Relaxed structures: MgSe2

The crystal structure of MgSe2 was changed from Pa-3 to octahedral (1T) or trigonal prismatic (2H). The composition was held, and the atoms and the lattice relaxed within each structure's symmetry.

MgSe2 (Pa-3), relaxed in r2SCAN+D3(BJ) (VASP):
{"group": "Pa-3", "cell": {"a": 6.419}, "sites": [["Mg", "4a", 0, 0, 0], ["Se", "8c", 0.1067, 0.6067, 0.8933]]}

MgSe2 (Pa-3), relaxed in rev-vdW-DF2 (VASP):
{"group": "Pa-3", "cell": {"a": 6.465}, "sites": [["Mg", "4a", 0, 0, 0], ["Se", "8c", 0.1078, 0.6078, 0.8922]]}

MgSe2 (P-3m1), unstable to distortion according to a learned potential, relaxed in r2SCAN+D3(BJ) (VASP):
{"group": "P-3m1", "cell": {"a": 4.056, "c": 4.647}, "sites": [["Mg", "1a", 0, 0, 0], ["Se", "2d", "1/3", "2/3", 0.272]]}

MgSe2 (P-3m1), unstable to distortion according to a learned potential, relaxed in rev-vdW-DF2 (VASP):
{"group": "P-3m1", "cell": {"a": 4.09, "c": 4.663}, "sites": [["Mg", "1a", 0, 0, 0], ["Se", "2d", "1/3", "2/3", 0.2745]]}

MgSe2 (P-3m1), unstable to distortion according to a learned potential, relaxed in LDA (GPAW):
{"group": "P-3m1", "cell": {"a": 4.025, "c": 4.538}, "sites": [["Mg", "1a", 0, 0, 0], ["Se", "2d", "1/3", "2/3", 0.2776]]}

MgSe2 (P63/mmc), unstable to distortion according to a learned potential, relaxed in r2SCAN+D3(BJ) (VASP) (doubtful: the cell's symmetry or starting geometry may have kept it from a lower structure):
{"group": "P6_3/mmc", "cell": {"a": 3.264, "c": 14.585}, "sites": [["Mg", "2c", "1/3", "2/3", 0.25], ["Se", "4f", "1/3", "2/3", 0.6183]]}

MgSe2 (P63/mmc), unstable to distortion according to a learned potential, relaxed in rev-vdW-DF2 (VASP) (doubtful: the cell's symmetry or starting geometry may have kept it from a lower structure):
{"group": "P6_3/mmc", "cell": {"a": 3.28, "c": 14.588}, "sites": [["Mg", "2c", "1/3", "2/3", 0.25], ["Se", "4f", "1/3", "2/3", 0.6165]]}

MgSe2 (P63/mmc), unstable to distortion according to a learned potential, relaxed in LDA (GPAW) (doubtful: the cell's symmetry or starting geometry may have kept it from a lower structure):
{"group": "P6_3/mmc", "cell": {"a": 3.201, "c": 14.316}, "sites": [["Mg", "2c", "1/3", "2/3", 0.25], ["Se", "4f", "1/3", "2/3", 0.6149]]}
